Computed properties of ScHf2NiCu2Al3 (Amm2)

The starting structure is a calculated one from the Open Quantum Materials Database.

How was it computed?
The geometry is from r2SCAN (our DFT code, 500 eV cutoff) under symmetry constraints. Single-point runs followed with the hybrid HSE06 (our DFT code). Values from PBEsol (our DFT code) and the machine-learned potential MACE-MPA-0 follow a separate relaxation.

Computing times, on virtual CPUs of a shared AMD EPYC server
Method | k-points | One run
r2SCAN (our DFT code) | 8×6×6 | 1.7 min on 1 CPU
r2SCAN (VASP) | 8×6×6 | not given
PBEsol (our DFT code) | 8×6×6 | 72 s on 1 CPU
r2SCAN+rVV10 (our DFT code) | 8×6×6 | 60 s on 1 CPU
HSE06 (our DFT code) | 8×6×6 | 93 s on 8 CPUs
MACE-MPA-0 | n/a | under 1 s on 1 CPU
One run is the wall time to compute the 9-atom cell from scratch, at fixed geometry with those k-points, plus any analysis of its bands, orbitals and charges, which differs between methods.

The properties listed below are for a state with no moment on Ni. HSE06 tends to make a metal's bands too wide and its moments too large, so a GGA is often nearer to measurement. The density of states is a broadened average over interpolated bands, and can be 20% or more from the value at the Fermi level itself.

Where are the atoms?
The crystal is orthorhombic (Amm2). Its primitive cell in fractional coordinates:
a, b, c = 3.965, 6.46, 6.46 Å; α, β, γ = 119.71°, 90°, 90°
Al 0.5 0.3473 0.3473
Al 0.5 0.8303 0.5871
Al 0.5 0.5871 0.8303
Sc 0 0.0004 0.0004
Ni 0 0.5859 0.5859
Cu 0.5 0.2566 0.9219
Cu 0.5 0.9219 0.2566
Hf 0 0.5878 0.1765
Hf 0 0.1765 0.5878

What is known of its stability?
At 0 K, PBEsol finds no imaginary vibration at the zone centre.

What does the calculation predict?
Property | r2SCAN | HSE06 | PBEsol | MACE-MPA-0
Formation energy (eV/atom) | −0.545 | n/a | −0.515 | −0.515
Volume per atom (Å³) | 15.97 | n/a | 15.74 | 16.26
Bulk modulus (GPa) | n/a | n/a | 132 | 114
Density of states at E_F (states/eV per atom) | 0.55 | 0.43 | 0.65 | n/a
Shear modulus (GPa) | n/a | n/a | 63 | 58
Debye temperature from elasticity (K) | n/a | n/a | 375 | 361
Highest phonon at Γ (cm⁻¹) | n/a | n/a | 366 | 319

It has no band gap in r2SCAN. It has none in HSE06 either.